Relaxed structures: CdCN2

A uniaxial stress strained CdCN2 along [11-20]. Positive strain is tensile. The atoms and the rest of the lattice relaxed, so that the only stress is the imposed one.

CdCN2 (R-3m), relaxed in optB86b-vdW (VASP):
{"group": "R-3m", "cell": {"a": 3.549, "c": 14.632}, "sites": [["C", "3b", 0, 0, 0.5], ["Cd", "3a", 0, 0, 0], ["N", "6c", 0, 0, 0.4155]]}

CdCN2 (R-3m), relaxed in BLYP (SIESTA):
{"group": "R-3m", "cell": {"a": 3.663, "c": 14.759}, "sites": [["C", "3b", 0, 0, 0.5], ["Cd", "3a", 0, 0, 0], ["N", "6c", 0, 0, 0.4145]]}

CdCN2 (R-3m), -1.5% uniaxial strain along [11-20], relaxed in r2SCAN (our DFT code):
{"group": "C2/m", "cell": {"a": 6.18, "b": 3.494, "c": 5.285, "beta": 113.04}, "sites": [["C", "2d", 0, 0.5, 0.5], ["Cd", "2a", 0, 0, 0], ["N", "4i", 0.0849, 0.5, 0.7524]]}

CdCN2 (R-3m), -1.5% uniaxial strain along [11-20], relaxed in PBEsol (our DFT code):
{"group": "C2/m", "cell": {"a": 6.143, "b": 3.474, "c": 5.265, "beta": 112.96}, "sites": [["C", "2d", 0, 0.5, 0.5], ["Cd", "2a", 0, 0, 0], ["N", "4i", 0.0856, 0.5, 0.7545]]}

CdCN2 (R-3m), -1.5% uniaxial strain along [11-20], relaxed in optB86b-vdW (VASP):
{"group": "C2/m", "cell": {"a": 6.182, "b": 3.495, "c": 5.31, "beta": 112.89}, "sites": [["C", "2d", 0, 0.5, 0.5], ["Cd", "2a", 0, 0, 0], ["N", "4i", 0.0855, 0.5, 0.7527]]}

CdCN2 (R-3m), -1.5% uniaxial strain along [11-20], relaxed in r2SCAN+rVV10 (our DFT code):
{"group": "C2/m", "cell": {"a": 6.136, "b": 3.47, "c": 5.279, "beta": 112.85}, "sites": [["C", "2d", 0, 0.5, 0.5], ["Cd", "2a", 0, 0, 0], ["N", "4i", 0.0854, 0.5, 0.7523]]}

CdCN2 (R-3m), -1.5% uniaxial strain along [11-20], relaxed in BLYP (SIESTA):
{"group": "C2/m", "cell": {"a": 6.381, "b": 3.607, "c": 5.372, "beta": 113.33}, "sites": [["C", "2d", 0, 0.5, 0.5], ["Cd", "2a", 0, 0, 0], ["N", "4i", 0.0856, 0.5, 0.7558]]}

CdCN2 (R-3m), -0.75% uniaxial strain along [11-20], relaxed in r2SCAN (our DFT code):
{"group": "C2/m", "cell": {"a": 6.162, "b": 3.521, "c": 5.274, "beta": 112.97}, "sites": [["C", "2d", 0, 0.5, 0.5], ["Cd", "2a", 0, 0, 0], ["N", "4i", 0.0846, 0.5, 0.7528]]}

CdCN2 (R-3m), -0.75% uniaxial strain along [11-20], relaxed in PBEsol (our DFT code):
{"group": "C2/m", "cell": {"a": 6.126, "b": 3.5, "c": 5.255, "beta": 112.9}, "sites": [["C", "2d", 0, 0.5, 0.5], ["Cd", "2a", 0, 0, 0], ["N", "4i", 0.0853, 0.5, 0.7549]]}

CdCN2 (R-3m), -0.75% uniaxial strain along [11-20], relaxed in optB86b-vdW (VASP):
{"group": "C2/m", "cell": {"a": 6.164, "b": 3.522, "c": 5.3, "beta": 112.84}, "sites": [["C", "2d", 0, 0.5, 0.5], ["Cd", "2a", 0, 0, 0], ["N", "4i", 0.0849, 0.5, 0.7531]]}

CdCN2 (R-3m), -0.75% uniaxial strain along [11-20], relaxed in r2SCAN+rVV10 (our DFT code):
{"group": "C2/m", "cell": {"a": 6.119, "b": 3.496, "c": 5.27, "beta": 112.8}, "sites": [["C", "2d", 0, 0.5, 0.5], ["Cd", "2a", 0, 0, 0], ["N", "4i", 0.0848, 0.5, 0.7527]]}

CdCN2 (R-3m), -0.75% uniaxial strain along [11-20], relaxed in BLYP (SIESTA):
{"group": "C2/m", "cell": {"a": 6.363, "b": 3.635, "c": 5.364, "beta": 113.31}, "sites": [["C", "2d", 0, 0.5, 0.5], ["Cd", "2a", 0, 0, 0], ["N", "4i", 0.0856, 0.5, 0.7561]]}

CdCN2 (R-3m), +0.75% uniaxial strain along [11-20], relaxed in r2SCAN (our DFT code):
{"group": "C2/m", "cell": {"a": 6.126, "b": 3.574, "c": 5.254, "beta": 112.83}, "sites": [["C", "2d", 0, 0.5, 0.5], ["Cd", "2a", 0, 0, 0], ["N", "4i", 0.0842, 0.5, 0.7535]]}

CdCN2 (R-3m), +0.75% uniaxial strain along [11-20], relaxed in PBEsol (our DFT code):
{"group": "C2/m", "cell": {"a": 6.091, "b": 3.553, "c": 5.235, "beta": 112.78}, "sites": [["C", "2d", 0, 0.5, 0.5], ["Cd", "2a", 0, 0, 0], ["N", "4i", 0.0849, 0.5, 0.7557]]}

CdCN2 (R-3m), +0.75% uniaxial strain along [11-20], relaxed in optB86b-vdW (VASP):
{"group": "C2/m", "cell": {"a": 6.129, "b": 3.575, "c": 5.281, "beta": 112.73}, "sites": [["C", "2d", 0, 0.5, 0.5], ["Cd", "2a", 0, 0, 0], ["N", "4i", 0.0841, 0.5, 0.7539]]}

CdCN2 (R-3m), +0.75% uniaxial strain along [11-20], relaxed in r2SCAN+rVV10 (our DFT code):
{"group": "C2/m", "cell": {"a": 6.083, "b": 3.549, "c": 5.251, "beta": 112.69}, "sites": [["C", "2d", 0, 0.5, 0.5], ["Cd", "2a", 0, 0, 0], ["N", "4i", 0.084, 0.5, 0.7534]]}

CdCN2 (R-3m), +0.75% uniaxial strain along [11-20], relaxed in BLYP (SIESTA):
{"group": "C2/m", "cell": {"a": 6.328, "b": 3.69, "c": 5.348, "beta": 113.27}, "sites": [["C", "2d", 0, 0.5, 0.5], ["Cd", "2a", 0, 0, 0], ["N", "4i", 0.0855, 0.5, 0.7569]]}

CdCN2 (R-3m), +1.5% uniaxial strain along [11-20], relaxed in r2SCAN (our DFT code):
{"group": "C2/m", "cell": {"a": 6.109, "b": 3.601, "c": 5.245, "beta": 112.76}, "sites": [["C", "2d", 0, 0.5, 0.5], ["Cd", "2a", 0, 0, 0], ["N", "4i", 0.0841, 0.5, 0.7539]]}

CdCN2 (R-3m), +1.5% uniaxial strain along [11-20], relaxed in PBEsol (our DFT code):
{"group": "C2/m", "cell": {"a": 6.073, "b": 3.58, "c": 5.226, "beta": 112.72}, "sites": [["C", "2d", 0, 0.5, 0.5], ["Cd", "2a", 0, 0, 0], ["N", "4i", 0.0849, 0.5, 0.756]]}

CdCN2 (R-3m), +1.5% uniaxial strain along [11-20], relaxed in optB86b-vdW (VASP):
{"group": "C2/m", "cell": {"a": 6.111, "b": 3.602, "c": 5.271, "beta": 112.68}, "sites": [["C", "2d", 0, 0.5, 0.5], ["Cd", "2a", 0, 0, 0], ["N", "4i", 0.0838, 0.5, 0.7543]]}

CdCN2 (R-3m), +1.5% uniaxial strain along [11-20], relaxed in r2SCAN+rVV10 (our DFT code):
{"group": "C2/m", "cell": {"a": 6.065, "b": 3.575, "c": 5.241, "beta": 112.63}, "sites": [["C", "2d", 0, 0.5, 0.5], ["Cd", "2a", 0, 0, 0], ["N", "4i", 0.0836, 0.5, 0.7538]]}

CdCN2 (R-3m), +1.5% uniaxial strain along [11-20], relaxed in BLYP (SIESTA):
{"group": "C2/m", "cell": {"a": 6.31, "b": 3.717, "c": 5.341, "beta": 113.26}, "sites": [["C", "2d", 0, 0.5, 0.5], ["Cd", "2a", 0, 0, 0], ["N", "4i", 0.0856, 0.5, 0.7573]]}

CdCN2 (R-3m), +1.5% uniaxial strain along [11-20], other dimensions held, relaxed in r2SCAN (our DFT code):
{"group": "C2/m", "cell": {"a": 6.144, "b": 3.601, "c": 5.264, "beta": 112.9}, "sites": [["C", "2d", 0, 0.5, 0.5], ["Cd", "2a", 0, 0, 0], ["N", "4i", 0.084, 0.5, 0.7534]]}

CdCN2 (R-3m), +1.5% uniaxial strain along [11-20], other dimensions held, relaxed in PBEsol (our DFT code):
{"group": "C2/m", "cell": {"a": 6.108, "b": 3.58, "c": 5.245, "beta": 112.84}, "sites": [["C", "2d", 0, 0.5, 0.5], ["Cd", "2a", 0, 0, 0], ["N", "4i", 0.0848, 0.5, 0.7555]]}

CdCN2 (R-3m), +1.5% uniaxial strain along [11-20], other dimensions held, relaxed in optB86b-vdW (VASP):
{"group": "C2/m", "cell": {"a": 6.146, "b": 3.602, "c": 5.29, "beta": 112.79}, "sites": [["C", "2d", 0, 0.5, 0.5], ["Cd", "2a", 0, 0, 0], ["N", "4i", 0.0839, 0.5, 0.7538]]}

CdCN2 (R-3m), +1.5% uniaxial strain along [11-20], other dimensions held, relaxed in r2SCAN+rVV10 (our DFT code):
{"group": "C2/m", "cell": {"a": 6.101, "b": 3.575, "c": 5.26, "beta": 112.75}, "sites": [["C", "2d", 0, 0.5, 0.5], ["Cd", "2a", 0, 0, 0], ["N", "4i", 0.0837, 0.5, 0.7533]]}

CdCN2 (R-3m), +1.5% uniaxial strain along [11-20], other dimensions held, relaxed in BLYP (SIESTA):
{"group": "C2/m", "cell": {"a": 6.343, "b": 3.717, "c": 5.355, "beta": 113.26}, "sites": [["C", "2d", 0, 0.5, 0.5], ["Cd", "2a", 0, 0, 0], ["N", "4i", 0.0855, 0.5, 0.7568]]}
